Relaxed structures: Sb2Se3

In Sb2Se3, every Sb atom was replaced by Sc or Ga. Each began in the structure of Sb2Se3, and the atoms and the lattice relaxed within its symmetry.

Sb2Se3 (Pnma), relaxed in r2SCAN+rVV10 (VASP):
{"group": "Pnma", "cell": {"a": 12.039, "b": 3.994, "c": 11.557}, "sites": [["Sb", "4c", 0.0293, 0.25, 0.1707], ["Sb", "4c", 0.1449, 0.75, 0.4614], ["Se", "4c", 0.053, 0.25, 0.6297], ["Se", "4c", 0.1278, 0.75, 0.0539], ["Se", "4c", 0.2104, 0.25, 0.3056]]}

Sb2Se3 (Pnma), relaxed in vdW-DF3-opt2 (Quantum ESPRESSO):
{"group": "Pnma", "cell": {"a": 11.925, "b": 4.022, "c": 11.456}, "sites": [["Sb", "4c", 0.0233, 0.25, 0.1698], ["Sb", "4c", 0.148, 0.75, 0.4594], ["Se", "4c", 0.0548, 0.25, 0.6331], ["Se", "4c", 0.129, 0.75, 0.0527], ["Se", "4c", 0.2142, 0.25, 0.3025]]}

Sc2Se3 (Pnma), relaxed in r2SCAN+rVV10 (VASP):
{"group": "Pnma", "cell": {"a": 10.564, "b": 3.776, "c": 10.573}, "sites": [["Sc", "4c", 0.0168, 0.75, 0.8124], ["Sc", "4c", 0.1934, 0.75, 0.4992], ["Se", "4c", 0.0443, 0.25, 0.6264], ["Se", "4c", 0.1171, 0.75, 0.0556], ["Se", "4c", 0.2229, 0.25, 0.31]]}

Sc2Se3 (Pnma), relaxed in rev-vdW-DF2 (VASP):
{"group": "Pnma", "cell": {"a": 10.562, "b": 3.771, "c": 10.515}, "sites": [["Sc", "4c", 0.0183, 0.75, 0.8117], ["Sc", "4c", 0.1952, 0.75, 0.5018], ["Se", "4c", 0.0432, 0.25, 0.6252], ["Se", "4c", 0.1169, 0.75, 0.056], ["Se", "4c", 0.223, 0.25, 0.3087]]}

Sc2Se3 (Pnma), relaxed in vdW-DF3-opt2 (Quantum ESPRESSO):
{"group": "Pnma", "cell": {"a": 10.541, "b": 3.763, "c": 10.491}, "sites": [["Sc", "4c", 0.0182, 0.75, 0.8117], ["Sc", "4c", 0.1952, 0.75, 0.502], ["Se", "4c", 0.0432, 0.25, 0.6252], ["Se", "4c", 0.1169, 0.75, 0.0561], ["Se", "4c", 0.2231, 0.25, 0.3087]]}

Ga2Se3 (Pnma), relaxed in r2SCAN+rVV10 (VASP):
{"group": "Pnma", "cell": {"a": 13.686, "b": 3.689, "c": 10.235}, "sites": [["Ga", "4c", 0.0731, 0.25, 0.081], ["Ga", "4c", 0.0801, 0.75, 0.4279], ["Se", "4c", 0.0969, 0.25, 0.6025], ["Se", "4c", 0.1083, 0.75, 0.9332], ["Se", "4c", 0.1539, 0.25, 0.2821]]}

Ga2Se3 (Pnma), relaxed in rev-vdW-DF2 (VASP):
{"group": "Pnma", "cell": {"a": 13.768, "b": 3.722, "c": 10.201}, "sites": [["Ga", "4c", 0.0745, 0.25, 0.0802], ["Ga", "4c", 0.0813, 0.75, 0.4287], ["Se", "4c", 0.096, 0.25, 0.6063], ["Se", "4c", 0.1077, 0.75, 0.9289], ["Se", "4c", 0.158, 0.25, 0.2828]]}

Ga2Se3 (Pnma), held on the lattice of Sb2Se3, relaxed in r2SCAN+rVV10 (VASP):
{"group": "Pnma", "cell": {"a": 12.044, "b": 3.994, "c": 11.553}, "sites": [["Ga", "4c", 0.0724, 0.25, 0.0879], ["Ga", "4c", 0.0808, 0.75, 0.4187], ["Se", "4c", 0.1187, 0.25, 0.5672], ["Se", "4c", 0.124, 0.75, 0.9698], ["Se", "4c", 0.1391, 0.25, 0.2793]]}

Ga2Se3 (Pnma), held on the lattice of Sb2Se3, relaxed in rev-vdW-DF2 (VASP):
{"group": "Pnma", "cell": {"a": 11.901, "b": 4.022, "c": 11.439}, "sites": [["Ga", "4c", 0.0734, 0.25, 0.0897], ["Ga", "4c", 0.0851, 0.75, 0.4215], ["Se", "4c", 0.1192, 0.25, 0.575], ["Se", "4c", 0.1266, 0.75, 0.9686], ["Se", "4c", 0.1493, 0.25, 0.2812]]}
